Relaxed structures: TiAl5

In TiAl5, every Ti atom was replaced by Cu, Nb or Ta. Each began in the structure of TiAl5, and the atoms and the lattice relaxed within its symmetry.

TiAl5 (P-3m1), relaxed in PBEsol (our DFT code):
{"group": "P-3m1", "cell": {"a": 2.872, "c": 27.294}, "sites": [["Al", "2d", "1/3", "2/3", 0.1282], ["Al", "2d", "1/3", "2/3", 0.458], ["Al", "2d", "1/3", "2/3", 0.6252], ["Al", "2d", "1/3", "2/3", 0.7879], ["Al", "2d", "1/3", "2/3", 0.9572], ["Ti", "2d", "1/3", "2/3", 0.2938]]}

TiAl5 (P-3m1), relaxed in PBE (VASP):
{"group": "P-3m1", "cell": {"a": 2.896, "c": 27.446}, "sites": [["Al", "2d", "1/3", "2/3", 0.1283], ["Al", "2d", "1/3", "2/3", 0.4581], ["Al", "2d", "1/3", "2/3", 0.6247], ["Al", "2d", "1/3", "2/3", 0.788], ["Al", "2d", "1/3", "2/3", 0.9571], ["Ti", "2d", "1/3", "2/3", 0.2941]]}

TiAl5 (P-3m1), relaxed in r2SCAN (our DFT code):
{"group": "P-3m1", "cell": {"a": 2.868, "c": 27.238}, "sites": [["Al", "2d", "1/3", "2/3", 0.1275], ["Al", "2d", "1/3", "2/3", 0.4582], ["Al", "2d", "1/3", "2/3", 0.6245], ["Al", "2d", "1/3", "2/3", 0.789], ["Al", "2d", "1/3", "2/3", 0.9574], ["Ti", "2d", "1/3", "2/3", 0.2937]]}

TiAl5 (P-3m1), relaxed in LDA (SIESTA):
{"group": "P-3m1", "cell": {"a": 2.841, "c": 27.137}, "sites": [["Al", "2d", "1/3", "2/3", 0.1277], ["Al", "2d", "1/3", "2/3", 0.4578], ["Al", "2d", "1/3", "2/3", 0.6255], ["Al", "2d", "1/3", "2/3", 0.7887], ["Al", "2d", "1/3", "2/3", 0.9573], ["Ti", "2d", "1/3", "2/3", 0.2932]]}

CuAl5 (P-3m1), relaxed in PBEsol (our DFT code):
{"group": "P-3m1", "cell": {"a": 2.809, "c": 26.858}, "sites": [["Al", "2d", "1/3", "2/3", 0.1313], ["Al", "2d", "1/3", "2/3", 0.4564], ["Al", "2d", "1/3", "2/3", 0.6319], ["Al", "2d", "1/3", "2/3", 0.7817], ["Al", "2d", "1/3", "2/3", 0.9558], ["Cu", "2d", "1/3", "2/3", 0.2931]]}

CuAl5 (P-3m1), relaxed in PBE (VASP):
{"group": "P-3m1", "cell": {"a": 2.83, "c": 27.141}, "sites": [["Al", "2d", "1/3", "2/3", 0.1307], ["Al", "2d", "1/3", "2/3", 0.4566], ["Al", "2d", "1/3", "2/3", 0.6314], ["Al", "2d", "1/3", "2/3", 0.7828], ["Al", "2d", "1/3", "2/3", 0.9559], ["Cu", "2d", "1/3", "2/3", 0.2928]]}

CuAl5 (P-3m1), relaxed in LDA (SIESTA):
{"group": "P-3m1", "cell": {"a": 2.776, "c": 26.642}, "sites": [["Al", "2d", "1/3", "2/3", 0.1313], ["Al", "2d", "1/3", "2/3", 0.4563], ["Al", "2d", "1/3", "2/3", 0.6318], ["Al", "2d", "1/3", "2/3", 0.7818], ["Al", "2d", "1/3", "2/3", 0.9559], ["Cu", "2d", "1/3", "2/3", 0.2931]]}

NbAl5 (P-3m1), relaxed in PBE (VASP) (doubtful: the k-mesh, or the interpolation on it, may be too coarse):
{"group": "P-3m1", "cell": {"a": 2.952, "c": 27.096}, "sites": [["Al", "2d", "1/3", "2/3", 0.1261], ["Al", "2d", "1/3", "2/3", 0.4587], ["Al", "2d", "1/3", "2/3", 0.6237], ["Al", "2d", "1/3", "2/3", 0.7898], ["Al", "2d", "1/3", "2/3", 0.9577], ["Nb", "2d", "1/3", "2/3", 0.2938]]}

NbAl5 (P-3m1), relaxed in r2SCAN (our DFT code) (doubtful: the k-mesh, or the interpolation on it, may be too coarse):
{"group": "P-3m1", "cell": {"a": 2.916, "c": 26.968}, "sites": [["Al", "2d", "1/3", "2/3", 0.1256], ["Al", "2d", "1/3", "2/3", 0.4589], ["Al", "2d", "1/3", "2/3", 0.6235], ["Al", "2d", "1/3", "2/3", 0.7906], ["Al", "2d", "1/3", "2/3", 0.9579], ["Nb", "2d", "1/3", "2/3", 0.2935]]}

NbAl5 (P-3m1), relaxed in LDA (SIESTA) (doubtful: the k-mesh, or the interpolation on it, may be too coarse):
{"group": "P-3m1", "cell": {"a": 2.896, "c": 26.755}, "sites": [["Al", "2d", "1/3", "2/3", 0.126], ["Al", "2d", "1/3", "2/3", 0.4587], ["Al", "2d", "1/3", "2/3", 0.6238], ["Al", "2d", "1/3", "2/3", 0.7901], ["Al", "2d", "1/3", "2/3", 0.9578], ["Nb", "2d", "1/3", "2/3", 0.2936]]}

TaAl5 (P-3m1), relaxed in PBEsol (our DFT code) (doubtful: the k-mesh, or the interpolation on it, may be too coarse):
{"group": "P-3m1", "cell": {"a": 2.897, "c": 27.317}, "sites": [["Al", "2d", "1/3", "2/3", 0.1247], ["Al", "2d", "1/3", "2/3", 0.4573], ["Al", "2d", "1/3", "2/3", 0.6268], ["Al", "2d", "1/3", "2/3", 0.7921], ["Al", "2d", "1/3", "2/3", 0.9583], ["Ta", "2d", "1/3", "2/3", 0.2904]]}

TaAl5 (P-3m1), relaxed in PBE (VASP) (doubtful: the k-mesh, or the interpolation on it, may be too coarse):
{"group": "P-3m1", "cell": {"a": 2.924, "c": 27.428}, "sites": [["Al", "2d", "1/3", "2/3", 0.1246], ["Al", "2d", "1/3", "2/3", 0.4575], ["Al", "2d", "1/3", "2/3", 0.6263], ["Al", "2d", "1/3", "2/3", 0.7922], ["Al", "2d", "1/3", "2/3", 0.9583], ["Ta", "2d", "1/3", "2/3", 0.2907]]}

TaAl5 (P-3m1), relaxed in LDA (SIESTA) (doubtful: the k-mesh, or the interpolation on it, may be too coarse):
{"group": "P-3m1", "cell": {"a": 2.864, "c": 27.166}, "sites": [["Al", "2d", "1/3", "2/3", 0.1245], ["Al", "2d", "1/3", "2/3", 0.4572], ["Al", "2d", "1/3", "2/3", 0.6271], ["Al", "2d", "1/3", "2/3", 0.7926], ["Al", "2d", "1/3", "2/3", 0.9584], ["Ta", "2d", "1/3", "2/3", 0.2899]]}

CuAl5 (P-3m1), held on the lattice of TiAl5, relaxed in PBEsol (our DFT code):
{"group": "P-3m1", "cell": {"a": 2.872, "c": 27.292}, "sites": [["Al", "2d", "1/3", "2/3", 0.1321], ["Al", "2d", "1/3", "2/3", 0.4563], ["Al", "2d", "1/3", "2/3", 0.6326], ["Al", "2d", "1/3", "2/3", 0.7806], ["Al", "2d", "1/3", "2/3", 0.9555], ["Cu", "2d", "1/3", "2/3", 0.2933]]}

CuAl5 (P-3m1), held on the lattice of TiAl5, relaxed in PBE (VASP):
{"group": "P-3m1", "cell": {"a": 2.896, "c": 27.447}, "sites": [["Al", "2d", "1/3", "2/3", 0.1314], ["Al", "2d", "1/3", "2/3", 0.4565], ["Al", "2d", "1/3", "2/3", 0.6319], ["Al", "2d", "1/3", "2/3", 0.7818], ["Al", "2d", "1/3", "2/3", 0.9555], ["Cu", "2d", "1/3", "2/3", 0.2931]]}

CuAl5 (P-3m1), held on the lattice of TiAl5, relaxed in LDA (SIESTA):
{"group": "P-3m1", "cell": {"a": 2.84, "c": 27.148}, "sites": [["Al", "2d", "1/3", "2/3", 0.1323], ["Al", "2d", "1/3", "2/3", 0.4561], ["Al", "2d", "1/3", "2/3", 0.6325], ["Al", "2d", "1/3", "2/3", 0.7805], ["Al", "2d", "1/3", "2/3", 0.9554], ["Cu", "2d", "1/3", "2/3", 0.2934]]}
